AgHgCdSiS4 (I-4)

This crystal was built from AgCuCdSiS4 (I-4) by replacing Cu by Hg.

Structure relaxed by r2SCAN in the program VASP. Relaxed separately: PBEsol (Quantum ESPRESSO), the machine-learned potential MACE-MPA-0 and GAM (VASP).

Computing times, on virtual CPUs of a shared Intel Xeon server
Method | k-points | One run
r2SCAN (VASP) | 10×10×10 | not given
r2SCAN (GPAW) | 10×10×10 | 8.8 min on 8 CPUs
PBEsol (Quantum ESPRESSO) | 10×10×10 | not given
GAM (VASP) | 10×10×10 | not given
MS2 (GPAW) | 10×10×10 | 10 min on 8 CPUs
MACE-MPA-0 | n/a | under 1 s on 1 CPU
One run is the wall time to compute the 8-atom cell from scratch, at fixed geometry with those k-points, plus any analysis of its bands, orbitals and charges, which differs between methods.

A machine-learned potential finds that this structure, once disturbed, distorts and gains at least 84 meV per atom. The formation energy's elemental references include the S8 molecule. GAM is a nonseparable gradient functional of the Minnesota family, made for molecules, including those with transition metals. The density of states is a broadened average over interpolated bands, and can be 20% or more from the value at the Fermi level itself.

The crystal is tetragonal (I-4). Its primitive cell in extended XYZ format, in Å:
8
Lattice="-2.7705 2.7705 6.2476 2.7705 -2.7705 6.2476 2.7705 2.7705 -6.2476" pbc="T T T"
Si 0 2.771 3.124
S 1.674 -1.3 8.069
S 1.47 1.097 -1.821
S 1.097 4.071 1.821
S 1.3 1.674 4.426
Hg 0 0 6.248
Ag 0 0 0
Cd 2.771 0 3.124

At 0 K, MACE-MPA-0 finds no imaginary vibration in a supercell of 64 atoms.

Method | Formation energy (eV/atom) | Volume per atom (Å³) | Bulk modulus (GPa) | Density of states at E_F (states/eV per atom)
r2SCAN | −0.400 | 23.98 | n/a | 0.56
PBEsol | −0.323 | 23.15 | n/a | 0.52
MACE-MPA-0 | −0.332 | 24.40 | 35 | n/a
GAM | −0.262 | 25.93 | n/a | 0.60

It has no band gap in r2SCAN, and the states at the Fermi level are mainly Hg s and S p.